Trigonal W3RhCu3Al from first principles

This crystal was built from Ru3IrCu3Al (R3m; itself made from Cu3Al by substitution) by replacing Ir by Rh, then replacing Ru by W.

How was it computed?
Structure relaxed by PBE in the program VASP. Relaxed separately: the machine-learned potential PET-OMat-S.

Computing times, on virtual CPUs of a shared server
Method | k-points | One run
PBE (VASP) | 10×10×10 | not given
r2SCAN (GPAW) | 10×10×10 | 27 min on 8 CPUs
PET-OMat-S | n/a | under 1 s on 1 CPU
One run is the wall time to compute the 8-atom cell from scratch, at fixed geometry with those k-points, plus any analysis of its bands, orbitals and charges, which differs between methods.

The density of states is a broadened average over interpolated bands, and can be 20% or more from the value at the Fermi level itself.

Where are the atoms?
The crystal is trigonal, R3m (No. 160, hexagonal axes), with a = 4.328 Å, c = 21.237 Å. Its sites are Al 3a (0, 0, 0.9914); Cu 3a (0, 0, 0.6347), 3a (0, 0, 0.7481), 3a (0, 0, 0.1179); W 3a (0, 0, 0.2542), 3a (0, 0, 0.8662), 3a (0, 0, 0.3788); Rh 3a (0, 0, 0.5087).

What does the calculation predict?
Property | PBE | PET-OMat-S
Formation energy (eV/atom) | 0.231 | 0.213
Volume per atom (Å³) | 14.35 | 14.27
Bulk modulus (GPa) | n/a | 203
Density of states at E_F (states/eV per atom) | 0.81 | n/a

It has no band gap in PBE.

What is known of its stability?
At 0 K, PET-OMat-S finds no imaginary vibration in a supercell of 32 atoms. In PBE it is unstable against its elements.